Relaxed structures: Ti2WNb2C5

In Ti2WNb2C5, one Nb atom in 8 (site 2 of 2) was replaced by Sn or Hf. All runs used one cell of 40 atoms, in which the atoms and the lattice relaxed.

Ti2WNb2C5 (R3m), relaxed in r2SCAN+SOC:
{"group": "R3m", "cell": {"a": 3.109, "c": 38.089}, "sites": [["C", "3a", 0, 0, 0.2006], ["C", "3a", 0, 0, 0.4], ["C", "3a", 0, 0, 0.5993], ["C", "3a", 0, 0, 0.8024], ["C", "3a", 0, 0, 0.9979], ["Nb", "3a", 0, 0, 0.1005], ["Nb", "3a", 0, 0, 0.6989], ["Ti", "3a", 0, 0, 0.2986], ["Ti", "3a", 0, 0, 0.9003], ["W", "3a", 0, 0, 0.5015]]}

Ti2WNb2C5 (R3m), relaxed in HSE06:
{"group": "R3m", "cell": {"a": 3.091, "c": 37.868}, "sites": [["C", "3a", 0, 0, 0.0022], ["C", "3a", 0, 0, 0.1978], ["C", "3a", 0, 0, 0.4007], ["C", "3a", 0, 0, 0.6], ["C", "3a", 0, 0, 0.7992], ["Nb", "3a", 0, 0, 0.301], ["Nb", "3a", 0, 0, 0.8995], ["Ti", "3a", 0, 0, 0.0998], ["Ti", "3a", 0, 0, 0.7013], ["W", "3a", 0, 0, 0.4986]]}

Sn substituting for Nb (site 2 of 2) in Ti2WNb2C5 (R3m), 1 in 8, relaxed in r2SCAN:
{"group": "R3m", "cell": {"a": 6.237, "c": 38.208}, "sites": [["C", "3a", 0, 0, 0.2025], ["C", "3a", 0, 0, 0.4], ["C", "3a", 0, 0, 0.5991], ["C", "3a", 0, 0, 0.8033], ["C", "3a", 0, 0, 0.998], ["C", "9b", 0, 0.5, 0.2], ["C", "9b", 0.0003, 0.5002, 0.4009], ["C", "9b", 0.0013, 0.5006, 0.5991], ["C", "9b", 0.0079, 0.5039, 0.9975], ["C", "9b", 0.1667, 0.3335, 0.1357], ["Nb", "3a", 0, 0, 0.1021], ["Nb", "9b", 0.0065, 0.5032, 0.1017], ["Nb", "9b", 0.1674, 0.3348, 0.0322], ["Sn", "3a", 0, 0, 0.697], ["Ti", "3a", 0, 0, 0.2975], ["Ti", "3a", 0, 0, 0.8995], ["Ti", "9b", 0.0007, 0.5003, 0.9003], ["Ti", "9b", 0.1684, 0.3369, 0.6312], ["W", "3a", 0, 0, 0.5013], ["W", "9b", 0.1758, 0.3515, 0.8347]]}

Sn substituting for Nb (site 2 of 2) in Ti2WNb2C5 (R3m), 1 in 8, relaxed in PBEsol:
{"group": "R3m", "cell": {"a": 6.195, "c": 37.952}, "sites": [["C", "3a", 0, 0, 0.2025], ["C", "3a", 0, 0, 0.3998], ["C", "3a", 0, 0, 0.5991], ["C", "3a", 0, 0, 0.8034], ["C", "3a", 0, 0, 0.9979], ["C", "9b", 0.0003, 0.5001, 0.4008], ["C", "9b", 0.0005, 0.5003, 0.8025], ["C", "9b", 0.0014, 0.5007, 0.5991], ["C", "9b", 0.0089, 0.5044, 0.9972], ["C", "9b", 0.1669, 0.3337, 0.5336], ["Nb", "3a", 0, 0, 0.102], ["Nb", "9b", 0.0065, 0.5033, 0.1016], ["Nb", "9b", 0.1673, 0.3347, 0.0322], ["Sn", "3a", 0, 0, 0.6966], ["Ti", "3a", 0, 0, 0.2974], ["Ti", "3a", 0, 0, 0.8998], ["Ti", "9b", 0.0004, 0.5002, 0.9003], ["Ti", "9b", 0.1684, 0.3367, 0.6311], ["W", "3a", 0, 0, 0.5012], ["W", "9b", 0.174, 0.348, 0.835]]}

Sn substituting for Nb (site 2 of 2) in Ti2WNb2C5 (R3m), 1 in 8, relaxed in r2SCAN+SOC:
{"group": "R3m", "cell": {"a": 6.236, "c": 38.206}, "sites": [["C", "3a", 0, 0, 0.2026], ["C", "3a", 0, 0, 0.4], ["C", "3a", 0, 0, 0.5991], ["C", "3a", 0, 0, 0.8034], ["C", "3a", 0, 0, 0.998], ["C", "9b", 0.0004, 0.5002, 0.4009], ["C", "9b", 0.0013, 0.5007, 0.5991], ["C", "9b", 0.0079, 0.504, 0.9975], ["C", "9b", 0.1667, 0.3334, 0.5332], ["C", "9b", 0.1668, 0.3336, 0.1357], ["Nb", "3a", 0, 0, 0.102], ["Nb", "9b", 0.0063, 0.5031, 0.1017], ["Nb", "9b", 0.1674, 0.3348, 0.0322], ["Sn", "3a", 0, 0, 0.6969], ["Ti", "3a", 0, 0, 0.2975], ["Ti", "3a", 0, 0, 0.8994], ["Ti", "9b", 0.0008, 0.5004, 0.9003], ["Ti", "9b", 0.1685, 0.3369, 0.6312], ["W", "3a", 0, 0, 0.5014], ["W", "9b", 0.1763, 0.3527, 0.8347]]}

Sn substituting for Nb (site 2 of 2) in Ti2WNb2C5 (R3m), 1 in 8, relaxed in HSE06:
{"group": "R3m", "cell": {"a": 6.201, "c": 37.974}, "sites": [["C", "3a", 0, 0, 0.002], ["C", "3a", 0, 0, 0.1968], ["C", "3a", 0, 0, 0.4009], ["C", "3a", 0, 0, 0.5999], ["C", "3a", 0, 0, 0.7971], ["C", "9b", 0.0001, 0.5001, 0.7999], ["C", "9b", 0.0006, 0.5003, 0.1979], ["C", "9b", 0.1667, 0.3334, 0.9324], ["C", "9b", 0.1674, 0.3347, 0.7342], ["C", "9b", 0.1708, 0.3416, 0.3359], ["Nb", "3a", 0, 0, 0.8976], ["Nb", "9b", 0.0012, 0.5006, 0.301], ["Nb", "9b", 0.1698, 0.3395, 0.2317], ["Sn", "3a", 0, 0, 0.3031], ["Ti", "3a", 0, 0, 0.1007], ["Ti", "3a", 0, 0, 0.7024], ["Ti", "9b", 0.0034, 0.5017, 0.702], ["Ti", "9b", 0.167, 0.334, 0.4331], ["W", "3a", 0, 0, 0.4991], ["W", "9b", 0.0197, 0.5099, 0.4986]]}

Hf substituting for Nb (site 2 of 2) in Ti2WNb2C5 (R3m), 1 in 8, relaxed in r2SCAN:
{"group": "R3m", "cell": {"a": 6.231, "c": 38.157}, "sites": [["C", "3a", 0, 0, 0.2028], ["C", "3a", 0, 0, 0.3998], ["C", "3a", 0, 0, 0.5991], ["C", "3a", 0, 0, 0.8033], ["C", "3a", 0, 0, 0.9979], ["C", "9b", 0.0002, 0.5001, 0.1999], ["C", "9b", 0.0015, 0.5007, 0.5991], ["C", "9b", 0.0041, 0.5021, 0.9976], ["C", "9b", 0.1673, 0.3346, 0.7339], ["C", "9b", 0.1679, 0.3357, 0.1354], ["Hf", "3a", 0, 0, 0.6988], ["Nb", "3a", 0, 0, 0.1009], ["Nb", "9b", 0.0043, 0.5022, 0.1013], ["Nb", "9b", 0.1672, 0.3344, 0.0319], ["Ti", "3a", 0, 0, 0.2984], ["Ti", "3a", 0, 0, 0.8993], ["Ti", "9b", 0.0024, 0.5012, 0.9006], ["Ti", "9b", 0.1673, 0.3345, 0.6316], ["W", "3a", 0, 0, 0.5025], ["W", "9b", 0.1774, 0.3549, 0.8344]]}

Hf substituting for Nb (site 2 of 2) in Ti2WNb2C5 (R3m), 1 in 8, relaxed in PBEsol:
{"group": "R3m", "cell": {"a": 6.189, "c": 37.88}, "sites": [["C", "3a", 0, 0, 0.2027], ["C", "3a", 0, 0, 0.3996], ["C", "3a", 0, 0, 0.5991], ["C", "3a", 0, 0, 0.8033], ["C", "3a", 0, 0, 0.9978], ["C", "9b", 0.0014, 0.5007, 0.5992], ["C", "9b", 0.0042, 0.5021, 0.9974], ["C", "9b", 0.1669, 0.3339, 0.5336], ["C", "9b", 0.1675, 0.3349, 0.7338], ["C", "9b", 0.1675, 0.335, 0.1354], ["Hf", "3a", 0, 0, 0.6987], ["Nb", "3a", 0, 0, 0.1011], ["Nb", "9b", 0.0045, 0.5023, 0.1011], ["Nb", "9b", 0.1672, 0.3344, 0.0319], ["Ti", "3a", 0, 0, 0.2983], ["Ti", "3a", 0, 0, 0.8998], ["Ti", "9b", 0.0017, 0.5008, 0.9006], ["Ti", "9b", 0.1671, 0.3343, 0.6316], ["W", "3a", 0, 0, 0.502], ["W", "9b", 0.1752, 0.3504, 0.8347]]}

Hf substituting for Nb (site 2 of 2) in Ti2WNb2C5 (R3m), 1 in 8, relaxed in r2SCAN+SOC:
{"group": "R3m", "cell": {"a": 6.231, "c": 38.153}, "sites": [["C", "3a", 0, 0, 0.2029], ["C", "3a", 0, 0, 0.3998], ["C", "3a", 0, 0, 0.5991], ["C", "3a", 0, 0, 0.8033], ["C", "3a", 0, 0, 0.9979], ["C", "9b", 0.0002, 0.5001, 0.1999], ["C", "9b", 0.0015, 0.5007, 0.5991], ["C", "9b", 0.004, 0.502, 0.9976], ["C", "9b", 0.1672, 0.3345, 0.7339], ["C", "9b", 0.1679, 0.3358, 0.1354], ["Hf", "3a", 0, 0, 0.6988], ["Nb", "3a", 0, 0, 0.1008], ["Nb", "9b", 0.0041, 0.502, 0.1013], ["Nb", "9b", 0.1672, 0.3343, 0.0319], ["Ti", "3a", 0, 0, 0.2984], ["Ti", "3a", 0, 0, 0.8992], ["Ti", "9b", 0.0024, 0.5012, 0.9007], ["Ti", "9b", 0.1673, 0.3345, 0.6316], ["W", "3a", 0, 0, 0.5027], ["W", "9b", 0.1778, 0.3556, 0.8344]]}

Hf substituting for Nb (site 2 of 2) in Ti2WNb2C5 (R3m), 1 in 8, relaxed in HSE06:
{"group": "R3m", "cell": {"a": 6.196, "c": 37.958}, "sites": [["C", "3a", 0, 0, 0.2032], ["C", "3a", 0, 0, 0.3999], ["C", "3a", 0, 0, 0.5991], ["C", "3a", 0, 0, 0.8031], ["C", "3a", 0, 0, 0.9979], ["C", "9b", 0.0017, 0.5009, 0.5991], ["C", "9b", 0.0049, 0.5024, 0.9974], ["C", "9b", 0.1667, 0.3334, 0.5334], ["C", "9b", 0.1676, 0.3352, 0.734], ["C", "9b", 0.1679, 0.3359, 0.1352], ["Hf", "3a", 0, 0, 0.6988], ["Nb", "3a", 0, 0, 0.1011], ["Nb", "9b", 0.0041, 0.5021, 0.1012], ["Nb", "9b", 0.1671, 0.3342, 0.0321], ["Ti", "3a", 0, 0, 0.2985], ["Ti", "3a", 0, 0, 0.8993], ["Ti", "9b", 0.0023, 0.5012, 0.9005], ["Ti", "9b", 0.1672, 0.3345, 0.6316], ["W", "3a", 0, 0, 0.5021], ["W", "9b", 0.1778, 0.3556, 0.8344]]}
